Relaxed structures from a DFT study of interstitial Zn in MgO (Fm-3m)

They can include metastable forms and reference structures, such as a clean host or a free molecule. Learned potentials proposed many of the starting structures, and made any amorphous part.

A periodic cell (Mg80O80Zn, charge +1, atomic moments summing to 0.7 μB), relaxed in r2SCAN:
161
Lattice="-4.204 8.408 8.408 -8.408 8.408 -4.204 -4.204 -8.408 8.408" pbc="T T T"
Mg -8.403 6.297 -2.074
O -8.4 8.389 -2.122
O -6.3 6.344 -2.04
O -4.202 2.096 -0.006
Mg -2.102 2.096 -0.02
Mg -8.414 4.196 0.021
O -6.304 4.199 0.012
Mg -4.199 4.2 0.001
O -8.405 6.296 0.003
Mg -6.297 6.306 0.022
Mg -8.399 8.38 -0.004
Zn -10.005 12.103 1.591
O -4.199 -0.005 2.093
Mg -2.101 -0.036 2.063
O -10.508 2.116 2.102
Mg -8.395 2.106 2.102
O -6.297 2.099 2.102
Mg -4.208 2.097 2.081
O -2.092 2.062 2.05
Mg -10.51 4.203 2.101
O -8.405 4.201 2.097
Mg -6.296 4.196 2.099
O -4.201 4.196 2.09
O -10.509 6.289 2.095
Mg -8.402 6.289 2.097
O -6.293 6.295 2.1
Mg -10.505 8.329 2.095
O -8.375 8.362 2.098
O -10.474 10.299 2.066
Mg -8.284 10.381 2.121
Mg -11.264 13.367 2.854
Mg -2.12 1.971 4.071
O -12.526 14.63 4.115
O -2.112 -4.207 4.214
Mg -6.301 -2.106 4.199
O -4.2 -2.109 4.197
Mg -2.102 -2.118 4.196
Mg -8.373 0.037 4.2
O -6.298 0 4.201
Mg -4.209 -0.02 4.199
O -2.093 -0.05 4.163
O -10.503 0.063 4.241
Mg -10.502 2.125 4.206
O -8.4 2.11 4.204
Mg -6.299 2.105 4.2
O -4.186 2.098 4.199
Mg -12.599 4.207 4.185
O -10.5 4.205 4.191
Mg -8.407 4.202 4.187
O -6.314 4.204 4.189
Mg -4.201 4.197 4.202
Mg -10.513 6.302 4.202
O -8.417 6.302 4.197
Mg -6.341 6.299 4.172
O -4.207 6.311 4.203
Mg -12.606 8.401 4.196
O -10.511 8.397 4.207
Mg -8.418 8.393 4.206
O -6.306 8.407 4.201
Mg -10.508 10.511 4.205
O -8.411 10.511 4.189
O -10.535 12.638 4.411
Mg -4.406 6.508 6.195
O -8.403 -4.199 6.319
Mg -6.31 -4.201 6.304
O -4.205 -4.202 6.305
Mg -8.375 -2.105 6.343
O -6.302 -2.102 6.303
Mg -4.209 -2.109 6.302
O -8.404 -0.004 6.306
Mg -6.298 -0.003 6.302
O -4.205 -0.014 6.298
Mg -12.603 2.097 6.276
O -10.506 2.11 6.313
Mg -8.404 2.096 6.302
O -6.315 2.089 6.304
Mg -4.203 2.1 6.298
O -12.576 4.201 6.259
Mg -10.48 4.206 6.273
O -8.41 4.204 6.295
Mg -6.374 4.198 6.295
O -4.409 4.226 6.327
Mg -12.609 6.313 6.286
O -10.511 6.306 6.303
Mg -8.431 6.316 6.3
O -6.368 6.342 6.294
O -12.613 8.401 6.307
Mg -10.515 8.408 6.305
O -8.424 8.42 6.301
Mg -6.36 8.457 6.295
Mg -12.609 10.475 6.344
O -10.518 10.502 6.32
Mg -8.424 10.52 6.306
Mg -10.501 0.047 6.355
O -12.65 12.603 6.366
Mg -10.51 12.609 6.379
Mg -12.486 4.224 8.278
Mg -4.199 -8.378 8.396
O -4.201 -6.301 8.396
O -6.298 -4.206 8.392
O -8.398 -2.103 8.415
Mg -6.295 -2.098 8.404
O -4.201 -2.103 8.399
O -10.505 0.004 8.419
Mg -8.398 -0.008 8.412
O -6.301 -0.005 8.405
O -12.612 2.098 8.403
Mg -10.486 2.099 8.409
O -8.407 2.092 8.405
Mg -6.337 2.065 8.401
O -4.21 2.1 8.412
O -10.469 4.201 8.378
Mg -8.415 4.201 8.404
O -6.365 4.195 8.439
Mg -14.706 6.306 8.408
O -12.612 6.292 8.407
Mg -10.498 6.316 8.409
O -8.413 6.309 8.405
Mg -6.339 6.298 8.395
Mg -12.611 8.405 8.416
O -10.513 8.403 8.408
Mg -8.418 8.408 8.403
O -6.292 8.385 8.389
Mg -14.712 10.512 8.408
O -12.612 10.505 8.419
Mg -10.509 10.497 8.415
Mg -4.404 4.094 8.607
Mg -6.295 -4.211 10.43
Mg -8.39 -2.114 10.506
O -6.296 -2.1 10.499
Mg -10.477 -0.03 10.512
O -8.395 -0.011 10.508
Mg -6.299 -0.008 10.509
O -10.467 2.071 10.509
Mg -8.396 2.089 10.508
O -6.304 2.099 10.507
O -12.407 4.169 10.476
Mg -10.44 4.202 10.511
O -8.406 4.201 10.517
Mg -12.612 6.308 10.506
O -10.5 6.312 10.508
Mg -8.41 6.311 10.507
O -6.29 6.29 10.483
O -14.735 6.514 10.534
O -12.601 8.421 10.514
Mg -10.507 8.407 10.507
Mg -14.708 8.482 10.506
Mg -6.353 4.196 10.557
O -6.268 -4.242 12.399
Mg -8.4 0.036 12.582
O -6.306 0.012 12.603
Mg -10.498 2.109 12.615
O -8.404 2.111 12.608
Mg -12.616 4.202 12.614
O -10.504 4.204 12.62
Mg -8.413 4.205 12.625
O -12.61 6.315 12.619
Mg -14.604 6.509 12.814
O -8.445 0.062 14.704
O -10.524 2.113 14.707
Mg -8.415 2.125 14.708

A periodic cell (Mg39O39Zn, charge +1, atomic moments summing to 0.7 μB), relaxed in r2SCAN:
79
Lattice="-6.306 4.204 6.306 -6.306 -6.306 4.204 6.306 4.204 6.306" pbc="T T T"
O -2.119 -2.107 2.112
Mg -2.086 -0.017 2.109
O -0.014 -0.03 2.085
Mg -4.216 -4.193 4.244
O -4.204 -2.084 4.248
Mg -2.099 -2.106 4.224
Mg -4.192 0.007 4.233
O -2.108 -0.017 4.214
Mg -0.01 -0.015 4.204
O -4.205 2.081 4.23
Mg -2.125 2.059 4.23
O -0.014 2.094 4.224
Mg 2.096 2.08 4.203
Mg -6.271 -4.268 6.329
O -4.199 -4.211 6.294
O -6.257 -2.145 6.329
Mg -4.19 -2.126 6.321
O -2.106 -2.111 6.321
Mg -6.217 -0.003 6.316
O -4.193 -0.016 6.314
Mg -2.149 -0.01 6.324
O -6.29 2.11 6.297
Mg -4.211 2.103 6.301
O -2.143 2.117 6.312
Mg -0.138 2.215 6.285
O 4.198 4.189 6.311
Mg 6.289 4.188 6.315
O -0.163 0.032 6.356
O 2.053 2.236 6.352
Mg 1.59 0.483 6.811
Mg -4.211 4.186 8.324
O -8.402 -2.113 8.422
Mg -6.272 -2.099 8.432
O -4.199 -2.126 8.409
Mg -2.118 -2.124 8.418
Mg -4.21 -0.05 8.386
Mg -8.404 0.001 8.409
O -6.285 -0.01 8.433
Mg -6.339 2.086 8.375
O -4.22 2.062 8.367
Mg -2.135 2.1 8.397
O -0.011 2.084 8.418
O -2.077 4.192 8.361
Mg 0.027 4.207 8.376
O 2.108 4.207 8.43
O -2.148 0.006 8.464
Mg 2.127 2.207 8.544
Mg -0.14 -0.028 8.551
Mg -4.339 1.917 10.334
O -4.241 4.212 10.27
Mg -1.919 4.315 10.329
O -10.526 -2.097 10.497
Mg -8.439 -2.079 10.497
O -6.331 -2.084 10.509
Mg -4.204 -2.086 10.508
O -8.418 0.004 10.51
Mg -6.344 -0.025 10.522
O -4.22 -0.05 10.502
O -6.325 2.085 10.511
Mg 0.015 2.102 10.545
O 0.047 4.194 10.483
O -2.098 6.3 10.51
Mg 0.027 6.33 10.517
Mg -2.137 -0.035 10.558
O -0.048 0.011 10.561
O -2.168 2.158 10.584
Zn -3.446 3.443 11.865
Mg -4.218 -0.086 12.636
O -2.083 -0.056 12.638
Mg -8.415 0.017 12.591
O -6.333 -0.025 12.623
O -4.244 1.856 12.649
Mg -6.317 2.09 12.627
O -1.852 4.218 12.643
Mg -2.098 6.291 12.616
Mg -1.917 1.91 12.745
O -6.322 2.116 14.729
Mg -4.213 2.098 14.717
O -4.254 4.24 14.871

A periodic cell (Mg39O39Zn, charge +1, atomic moments summing to 0.8 μB), relaxed in r2SCAN:
79
Lattice="-6.306 4.204 6.306 -6.306 -6.306 4.204 6.306 4.204 6.306" pbc="T T T"
O -2.088 -2.081 2.108
Mg -2.078 0.02 2.111
O 0.004 0.009 2.11
Mg -6.295 -6.297 4.206
Mg -4.133 -4.253 4.205
O -4.131 -2.106 4.231
Mg -2.08 -2.093 4.199
Mg -4.165 0.022 4.207
O -2.093 0.008 4.197
Mg -0.008 0.007 4.212
O -4.188 2.127 4.183
Mg -2.093 2.115 4.203
O 0.001 2.114 4.217
Mg 2.063 2.16 4.202
Mg -4.257 2.116 6.241
O -4.214 -4.175 6.31
O -2.082 -2.098 6.308
Mg -6.293 0.027 6.331
O -4.179 0.015 6.32
Mg -2.082 -0.039 6.254
O -0.006 -0.005 6.303
O -6.314 2.131 6.306
O -2.115 2.092 6.256
Mg 0.018 2.101 6.281
O 2.136 2.118 6.291
O -4.201 4.197 6.297
Mg -6.31 -4.241 6.365
O -6.278 -2.098 6.367
Mg -4.138 -2.08 6.36
Mg -2.359 1.875 8.162
Mg 0.257 4.46 8.176
O 0.136 2.015 8.305
O -2.189 4.307 8.334
O -8.402 -2.088 8.413
Mg -6.313 -2.089 8.414
O -4.196 -2.089 8.413
Mg -2.081 -2.083 8.412
Mg -8.4 0.014 8.414
O -6.311 0.017 8.4
Mg -4.253 -0.036 8.415
O -2.114 -0.035 8.397
Mg 0.017 -0.016 8.414
Mg -6.315 2.125 8.402
O -4.265 2.094 8.389
Mg 2.153 2.104 8.407
Mg -4.233 4.22 8.401
O 2.173 4.239 8.391
Zn -1.032 3.135 9.447
Mg -8.4 -2.094 10.484
O -6.277 -2.075 10.463
Mg -4.139 -2.094 10.469
O -2.08 -2.077 10.515
O -8.381 0.015 10.497
O -4.214 0.001 10.508
Mg -2.098 -0.003 10.525
O 0.031 -0.039 10.539
Mg -6.307 0.065 10.46
O -6.307 2.124 10.503
Mg -4.241 2.117 10.523
O -4.255 4.241 10.528
O -2.11 6.373 10.519
Mg 0.012 6.356 10.504
O -2.21 2.044 10.62
O 0.09 4.311 10.59
Mg -2.331 4.447 10.737
Mg 0.269 1.871 10.765
Mg -8.404 0.041 12.6
O -2.08 0.012 12.631
O -6.28 0.068 12.589
Mg -4.141 0.076 12.612
Mg -6.296 2.122 12.612
O -4.207 2.135 12.629
Mg -2.1 2.121 12.653
Mg -4.247 4.219 12.671
O -2.11 4.241 12.661
Mg -2.083 6.369 12.657
O -6.299 2.118 14.716
Mg -4.197 2.116 14.715
O -4.179 4.201 14.736

A periodic cell (Mg39O39Zn, charge +2), relaxed in r2SCAN:
79
Lattice="-6.306 4.204 6.306 -6.306 -6.306 4.204 6.306 4.204 6.306" pbc="T T T"
Mg -2.095 -0.057 2.05
O -2.088 -2.114 2.103
O -0.019 0.002 2.121
Mg -2.361 1.851 3.952
Mg -4.267 -4.156 4.201
O -4.204 -2.105 4.205
Mg -2.087 -2.106 4.204
Mg -4.262 -0.05 4.209
O -2.118 -0.048 4.201
Mg -0.003 -0.04 4.215
O -4.262 2.082 4.191
O 0.034 2.074 4.181
Mg 2.144 2.095 4.209
Zn -1.06 3.165 5.258
Mg -6.306 -4.215 6.277
O -4.202 -4.206 6.31
O -6.291 -2.1 6.259
Mg -4.143 -2.108 6.256
O -2.088 -2.096 6.306
O -4.206 -0.001 6.307
Mg -2.103 -0.032 6.317
O 0.013 -0.049 6.323
Mg -6.315 0.05 6.254
O -6.31 2.107 6.305
Mg -4.247 2.102 6.311
O -2.142 2.075 6.343
O 2.16 2.085 6.323
O 4.208 4.198 6.299
Mg 6.286 4.195 6.314
Mg 0.257 1.854 6.554
Mg -6.038 -1.858 8.155
O -8.458 -2.079 8.369
O -4.142 -2.092 8.392
Mg -2.082 -2.098 8.415
Mg -8.41 0.025 8.4
O -6.293 0.041 8.393
O -2.087 0.014 8.405
Mg -4.145 0.063 8.408
Mg -6.303 2.109 8.409
O -4.197 2.124 8.406
Mg -2.102 2.109 8.449
Mg 0.001 4.21 8.44
O 2.105 4.199 8.408
Mg -0.009 -0.055 8.46
O 0.015 2.094 8.456
Mg 2.16 2.102 8.457
Mg -4.269 4.203 8.479
O -2.118 4.218 8.462
O -10.572 -2.089 10.527
O -6.258 -2.077 10.542
Mg -4.159 -2.1 10.509
O -8.425 0.04 10.518
Mg -6.308 0.033 10.502
O -4.214 -0.007 10.487
Mg -2.109 -0.004 10.499
O -0.017 -0.003 10.518
O -6.302 2.098 10.511
Mg -4.205 2.099 10.511
O -2.108 2.1 10.511
Mg -0.016 2.1 10.511
O -4.215 4.206 10.537
Mg -2.108 4.203 10.524
O -0.014 4.202 10.504
O -2.099 6.306 10.521
Mg -0.02 6.309 10.505
Mg -8.68 -1.854 10.772
Mg -4.263 -0.006 12.548
O -6.322 -0.008 12.597
O -2.117 -0.019 12.563
Mg -6.302 2.087 12.614
O -4.199 2.075 12.615
Mg -2.104 2.09 12.572
Mg -4.147 4.138 12.617
O -2.087 4.185 12.618
Mg -2.083 6.296 12.607
Mg -8.398 0.052 12.67
O -6.31 2.091 14.718
Mg -4.249 2.095 14.71
O -4.208 4.199 14.717

A periodic cell (Mg39O39Zn, charge +2), relaxed in HSE06:
79
Lattice="-6.306 4.204 6.306 -6.306 -6.306 4.204 6.306 4.204 6.306" pbc="T T T"
Mg -1.841 -0.25 1.85
O -2.086 -2.143 2.089
O 0.051 -0.019 2.085
Zn -3.16 1.048 3.162
Mg -4.211 -4.215 4.203
O -4.22 -2.15 4.218
Mg -2.1 -2.133 4.209
O -2.067 -0.025 4.225
Mg 0.039 0.001 4.207
O -4.243 2.13 4.222
O 0.055 2.119 4.214
Mg 2.118 2.094 4.208
Mg -4.48 -0.266 4.455
Mg -1.832 2.357 4.452
Mg -6.266 -4.209 6.297
O -4.2 -4.215 6.307
O -6.307 -2.106 6.306
O -2.122 -2.088 6.3
O -4.219 -0.01 6.342
Mg -2.101 0.007 6.338
O -0.006 0.022 6.302
O -6.31 2.098 6.302
Mg -4.206 2.11 6.33
O -2.087 2.118 6.342
O 2.119 2.104 6.319
Mg -4.199 -2.163 6.358
Mg -6.368 0.002 6.354
Mg 0.062 2.103 6.369
O -8.391 -2.06 8.415
Mg -6.243 -2.051 8.403
O -4.189 -2.104 8.412
Mg -2.097 -2.103 8.396
Mg -8.425 0 8.406
O -6.306 -0.001 8.405
Mg -4.189 -0.001 8.405
O -2.098 0 8.405
Mg -0.002 -0.003 8.405
Mg -6.246 2.051 8.409
O -4.191 2.101 8.396
Mg -2.098 2.103 8.413
O 0.006 2.1 8.428
Mg 2.102 2.063 8.414
Mg -4.189 4.208 8.398
O -2.107 4.206 8.415
Mg -0.041 4.195 8.407
O 2.069 4.175 8.388
O -10.494 -2.105 10.492
O -6.309 -2.101 10.509
Mg -4.206 -2.111 10.48
O -2.087 -2.122 10.466
O -8.423 0.006 10.507
Mg -6.367 -0.004 10.458
O -4.222 0.008 10.467
Mg -2.105 -0.012 10.472
O -0.011 -0.024 10.509
Mg -0.065 2.033 10.51
O -6.302 2.102 10.505
O -2.12 2.083 10.511
Mg -4.197 2.158 10.452
O -4.202 4.212 10.503
Mg -2.121 4.196 10.502
O -0.058 4.189 10.524
O -2.107 6.302 10.496
Mg -0.041 6.313 10.505
Mg -8.416 -2.049 10.565
Mg -4.467 0.254 12.358
Mg -8.424 0.005 12.614
O -6.358 0.011 12.592
O -2.074 0.018 12.59
O -4.222 2.145 12.592
Mg -2.104 2.13 12.602
Mg -6.37 2.166 12.607
Mg -4.207 4.212 12.607
O -2.114 4.195 12.61
Mg -2.11 6.25 12.552
O -6.301 2.101 14.688
Mg -4.206 2.137 14.703
O -4.211 4.202 14.712
Mg -6.246 2.099 16.749

A periodic cell (Mg39O39Zn, charge +1, net moment 1 μB), relaxed in HSE06:
79
Lattice="-6.306 4.204 6.306 -6.306 -6.306 4.204 6.306 4.204 6.306" pbc="T T T"
O -2.113 -2.123 2.08
Mg -2.123 -0.04 2.074
O -0.064 -0.021 2.131
Mg -4.416 -4.024 4.081
Mg -2.136 1.967 4.067
O -4.242 -2.067 4.174
Mg -2.103 -2.07 4.179
Mg -4.231 -0.009 4.196
O -2.12 -0.043 4.179
Mg -0.043 -0.035 4.239
O -4.197 2.088 4.201
O 0.004 2.086 4.184
Mg 2.119 2.074 4.214
Zn -1.596 3.687 5.788
O -4.126 -4.311 6.207
O -6.264 -2.143 6.249
Mg -6.33 -4.233 6.27
Mg -4.183 -2.1 6.258
O -2.095 -2.078 6.319
Mg -2.116 -0.063 6.307
Mg -6.304 -0.011 6.29
O -4.217 -0.018 6.3
O 0.018 -0.049 6.309
O -2.067 1.895 6.265
Mg 0.122 1.966 6.324
O -6.318 2.072 6.313
Mg -4.207 2.095 6.302
O 2.137 2.054 6.3
O 0.199 4.148 6.256
O -4.417 4.209 6.323
Mg 2.161 4.186 6.288
O 4.197 4.189 6.298
Mg 6.236 4.18 6.3
O -8.372 -2.161 8.197
Mg -6.179 -2.104 8.265
O -4.166 -2.142 8.347
Mg -2.1 -2.081 8.434
Mg -8.41 -0.035 8.408
O -6.309 -0.043 8.396
Mg -4.199 -0.008 8.395
O -2.116 -0.011 8.41
Mg -0.043 -0.031 8.383
Mg -6.345 2.05 8.4
O -4.219 2.087 8.405
Mg -2.11 2.105 8.394
O -0.007 2.092 8.384
Mg 2.111 2.12 8.378
Mg -0.013 4.193 8.392
O 2.1 4.195 8.4
Mg -4.415 4.076 8.6
O -2.131 4.218 8.6
Mg -6.319 -0.027 10.493
O -4.208 -0.016 10.489
Mg -2.125 -0.002 10.491
O -0.065 0.019 10.485
O -8.435 0.177 10.521
O -6.3 2.086 10.499
Mg -4.215 2.055 10.526
O -2.121 2.091 10.5
Mg -0.049 2.14 10.481
O -0.005 4.207 10.509
Mg 0.022 6.291 10.541
O -4.246 4.185 10.557
Mg -2.111 4.2 10.564
O -2.098 6.323 10.556
Mg -9.178 -1.363 11.258
Mg -2.101 2.066 12.54
O -6.306 -0.014 12.607
Mg -4.216 -0.025 12.587
O -2.111 -0.048 12.563
Mg -6.273 2.096 12.603
O -4.206 2.067 12.604
Mg -4.181 4.151 12.623
O -2.097 4.175 12.608
Mg -2.096 6.272 12.618
Mg -8.296 0.172 12.802
O -6.323 2.081 14.699
Mg -4.207 2.075 14.719
O -4.217 4.185 14.707

A periodic cell (Mg39O39Zn), relaxed in HSE06:
79
Lattice="-6.306 4.204 6.306 -6.306 -6.306 4.204 6.306 4.204 6.306" pbc="T T T"
Mg 0.031 0.02 0.055
O -2.091 -2.081 2.122
Mg -2.114 0.012 2.113
O -0.002 0.02 2.143
Mg -4.205 -4.206 4.152
O -4.225 -2.051 4.177
Mg -2.126 -2.124 4.206
Mg -0.124 -0.108 4.224
Mg -4.217 0.048 4.185
O -2.16 -0.046 4.238
O -4.207 2.12 4.223
Mg -2.197 2.105 4.226
O -0.291 2.034 4.305
Zn 1.602 1.631 4.695
O -4.122 -4.115 6.06
Mg -4.3 -1.891 6.143
O -6.31 -2.085 6.327
Mg -2.124 0.034 6.335
O -0.031 -0.01 6.345
Mg -6.333 0.057 6.322
O -4.217 0.085 6.275
O -6.302 2.137 6.341
O -4.2 4.206 6.331
O 0.002 4.202 6.314
Mg 2.103 4.176 6.273
Mg -6.27 -4.197 6.374
O -2.152 -2.144 6.38
Mg -4.22 2.143 6.354
O -2.159 2.125 6.376
Mg -0.122 2.128 6.435
O 2.025 2.048 6.586
Mg -3.455 -3.447 7.687
O -4.123 -1.816 8.345
O -8.416 -2.083 8.418
Mg -6.27 -2.134 8.421
Mg -8.382 0.016 8.41
O -6.303 0.022 8.4
Mg -4.196 0.103 8.407
O -2.055 0.087 8.437
Mg 0.035 0.064 8.445
Mg -6.317 2.117 8.424
O -4.218 2.129 8.44
O -2.1 4.229 8.435
Mg 0.031 4.205 8.441
O 2.107 4.236 8.421
Mg -1.903 -1.886 8.518
Mg -2.131 2.146 8.471
O -0.04 2.136 8.474
Mg 2.107 2.131 8.494
Mg -4.21 4.264 8.486
Mg -8.424 -2.108 10.496
O -2.095 -2.083 10.527
O -8.36 -0.011 10.46
Mg -6.264 -0.012 10.464
O -4.191 0.005 10.519
O -0.011 0.014 10.533
O -6.364 2.058 10.546
Mg -0.046 2.119 10.528
O 0.007 4.216 10.535
Mg -2.143 4.266 10.543
Mg 0.083 6.331 10.534
O -1.832 6.401 10.463
Mg -2.093 0.035 10.559
Mg -4.218 2.028 10.555
O -2.107 2.116 10.555
O -4.286 3.94 10.617
Mg -8.211 -0.077 12.433
O -6.24 -0.004 12.577
Mg -4.189 -0.002 12.606
O -2.11 0.003 12.625
Mg -6.291 2.093 12.641
Mg -2.1 2.1 12.64
O -2.111 4.228 12.625
Mg -2.141 6.327 12.595
O -4.202 2.064 12.678
Mg -4.192 4.106 12.735
O -6.238 2.169 14.746
Mg -4.189 2.107 14.753
O -4.19 4.194 14.764

A periodic cell (Mg39O39Zn, charge +2), relaxed in DD-RSH-CAM:
79
Lattice="-6.306 4.204 6.306 -6.306 -6.306 4.204 6.306 4.204 6.306" pbc="T T T"
Mg -1.837 -0.255 1.845
O -2.084 -2.144 2.088
O 0.05 -0.02 2.083
Zn -3.159 1.048 3.16
Mg -4.209 -4.213 4.203
O -4.224 -2.148 4.221
Mg -2.1 -2.131 4.21
O -2.063 -0.026 4.227
Mg 0.039 0 4.208
O -4.245 2.134 4.223
O 0.053 2.12 4.217
Mg 2.117 2.092 4.208
Mg -4.479 -0.267 4.458
Mg -1.829 2.36 4.455
Mg -6.268 -4.208 6.297
O -4.202 -4.213 6.308
O -6.303 -2.105 6.305
O -2.116 -2.09 6.302
O -4.225 -0.014 6.341
Mg -2.104 0.007 6.337
O -0.009 0.019 6.303
O -6.31 2.098 6.301
Mg -4.207 2.11 6.328
O -2.085 2.12 6.341
O 2.116 2.102 6.318
O -0.003 4.204 6.305
Mg -4.193 -2.165 6.362
Mg -6.372 0.002 6.357
Mg 0.063 2.1 6.37
O -8.39 -2.062 8.416
O -4.192 -2.104 8.414
Mg -2.099 -2.105 8.399
Mg -6.242 -2.05 8.402
Mg -8.426 -0.001 8.406
O -6.306 -0.001 8.405
Mg -4.187 -0.001 8.404
O -2.099 -0.001 8.404
Mg -0.001 -0.001 8.405
Mg -6.244 2.049 8.407
O -4.192 2.102 8.395
Mg -2.099 2.102 8.411
O 0.006 2.101 8.425
Mg 2.102 2.063 8.413
Mg -4.19 4.211 8.398
O -2.105 4.206 8.412
Mg -0.039 4.197 8.408
O 2.067 4.173 8.386
Mg -4.196 2.16 10.449
O -10.497 -2.104 10.494
Mg -4.206 -2.113 10.481
O -2.086 -2.122 10.467
O -8.42 0.008 10.509
Mg -6.368 -0.004 10.456
O -4.223 0.009 10.467
Mg -2.104 -0.01 10.471
O -0.01 -0.022 10.509
Mg -0.068 2.03 10.507
O -6.303 2.102 10.504
O -2.119 2.086 10.509
O -4.201 4.21 10.503
Mg -2.117 4.196 10.498
O -0.053 4.185 10.527
O -2.105 6.301 10.5
Mg -0.04 6.312 10.505
Mg -8.419 -2.046 10.566
Mg -4.47 0.257 12.354
Mg -8.423 0.005 12.618
O -6.356 0.015 12.59
O -2.072 0.019 12.587
O -4.221 2.143 12.59
Mg -2.1 2.128 12.601
Mg -6.368 2.168 12.609
Mg -4.21 4.209 12.608
O -2.117 4.194 12.608
Mg -2.112 6.249 12.552
O -6.302 2.102 14.692
Mg -4.206 2.138 14.704
O -4.21 4.203 14.712
Mg -6.246 2.1 16.747

A periodic cell (Mg39O39Zn, charge +1, net moment 1 μB), relaxed in DD-RSH-CAM:
79
Lattice="-6.306 4.204 6.306 -6.306 -6.306 4.204 6.306 4.204 6.306" pbc="T T T"
O -2.112 -2.123 2.077
Mg -2.121 -0.043 2.071
O -0.063 -0.021 2.133
Mg -4.423 -4.018 4.075
Mg -2.139 1.959 4.061
O -4.245 -2.069 4.173
Mg -2.103 -2.074 4.178
Mg -4.231 -0.013 4.195
O -2.119 -0.046 4.175
Mg -0.045 -0.038 4.24
O -4.198 2.085 4.201
O 0.004 2.085 4.185
Mg 2.119 2.073 4.217
Zn -1.593 3.683 5.785
O -4.121 -4.314 6.203
Mg -6.331 -4.232 6.269
O -6.26 -2.142 6.251
Mg -4.181 -2.096 6.257
O -2.094 -2.076 6.323
Mg -2.116 -0.06 6.307
Mg -6.306 -0.01 6.287
O -4.219 -0.019 6.301
O 0.021 -0.049 6.309
O -2.061 1.892 6.26
Mg 0.129 1.96 6.327
O -6.319 2.071 6.313
Mg -4.209 2.093 6.303
O 2.137 2.052 6.3
O 0.201 4.143 6.251
O -4.417 4.213 6.328
Mg 2.157 4.187 6.288
O 4.197 4.189 6.297
Mg 6.241 4.179 6.299
O -8.366 -2.167 8.195
Mg -6.172 -2.104 8.259
O -4.166 -2.143 8.344
Mg -2.101 -2.079 8.437
Mg -8.411 -0.034 8.405
O -6.309 -0.043 8.394
Mg -4.197 -0.007 8.396
O -2.116 -0.012 8.412
Mg -0.045 -0.032 8.382
Mg -6.348 2.049 8.4
O -4.221 2.087 8.407
Mg -2.111 2.104 8.396
O -0.007 2.093 8.385
Mg 2.113 2.122 8.377
Mg -0.012 4.195 8.393
O 2.101 4.195 8.4
Mg -4.422 4.072 8.606
O -2.136 4.223 8.601
Mg -6.318 -0.026 10.491
O -4.207 -0.014 10.49
Mg -2.124 -0.003 10.494
O -0.064 0.022 10.484
O -8.441 0.178 10.526
O -6.299 2.086 10.5
Mg -4.214 2.053 10.529
O -2.12 2.089 10.504
Mg -0.051 2.142 10.485
O -0.003 4.206 10.509
Mg 0.022 6.291 10.543
O -4.25 4.184 10.555
Mg -2.111 4.199 10.559
O -2.099 6.326 10.554
Mg -9.189 -1.351 11.27
Mg -2.102 2.066 12.545
O -2.108 -0.052 12.565
O -6.305 -0.011 12.609
Mg -4.214 -0.024 12.585
Mg -6.271 2.1 12.604
O -4.208 2.067 12.604
Mg -4.18 4.149 12.619
O -2.098 4.177 12.604
Mg -2.097 6.272 12.615
Mg -8.29 0.181 12.808
O -6.324 2.081 14.699
Mg -4.209 2.074 14.718
O -4.219 4.187 14.706

A periodic cell (Mg39O39Zn), relaxed in DD-RSH-CAM:
79
Lattice="-6.306 4.204 6.306 -6.306 -6.306 4.204 6.306 4.204 6.306" pbc="T T T"
Mg 0.034 0.02 0.054
O -2.089 -2.08 2.123
Mg -2.117 0.013 2.113
O -0.003 0.018 2.142
Mg -4.205 -4.207 4.156
Mg -2.128 -2.125 4.202
O -4.226 -2.046 4.174
Mg -0.133 -0.115 4.223
O -2.16 -0.049 4.238
Mg -4.215 0.05 4.183
O -4.207 2.119 4.223
Mg -2.193 2.105 4.225
O -0.292 2.026 4.312
Zn 1.595 1.624 4.705
O -4.113 -4.108 6.055
Mg -4.303 -1.887 6.135
O -6.311 -2.084 6.324
Mg -2.124 0.034 6.335
O -0.031 -0.009 6.347
Mg -6.332 0.06 6.322
O -4.216 0.082 6.271
O -6.299 2.138 6.342
O -4.201 4.203 6.329
O 0.003 4.204 6.312
Mg 2.104 4.18 6.274
Mg -6.272 -4.198 6.37
O -2.152 -2.146 6.38
Mg -4.218 2.139 6.354
O -2.16 2.124 6.379
Mg -0.131 2.132 6.443
O 2.017 2.041 6.589
Mg -3.449 -3.44 7.679
O -4.114 -1.812 8.337
O -8.417 -2.083 8.418
Mg -6.272 -2.131 8.419
Mg -8.381 0.015 8.414
O -6.304 0.024 8.4
Mg -4.195 0.098 8.406
O -2.051 0.084 8.438
Mg 0.035 0.064 8.448
Mg -6.316 2.115 8.422
O -4.217 2.124 8.439
O -2.099 4.226 8.434
Mg 0.033 4.205 8.442
O 2.106 4.238 8.422
Mg -1.897 -1.881 8.52
Mg -2.132 2.141 8.473
O -0.044 2.137 8.474
Mg 2.106 2.132 8.491
Mg -4.209 4.26 8.483
Mg -8.426 -2.109 10.493
O -2.094 -2.08 10.527
O -8.356 -0.012 10.461
Mg -6.262 -0.008 10.462
O -4.192 0.012 10.521
O -0.012 0.015 10.532
O -6.369 2.06 10.545
Mg -0.048 2.12 10.524
O 0.009 4.216 10.536
Mg -2.138 4.264 10.543
Mg 0.079 6.331 10.534
O -1.828 6.408 10.457
Mg -2.094 0.038 10.56
Mg -4.219 2.035 10.556
O -2.106 2.115 10.556
O -4.294 3.94 10.626
Mg -8.205 -0.083 12.427
O -6.24 -0.004 12.573
Mg -4.191 0 12.606
O -2.112 0.003 12.623
Mg -6.291 2.093 12.641
Mg -2.101 2.098 12.641
O -2.109 4.228 12.628
Mg -2.137 6.329 12.597
O -4.204 2.065 12.682
Mg -4.19 4.098 12.745
O -6.239 2.171 14.746
Mg -4.192 2.104 14.755
O -4.19 4.19 14.768
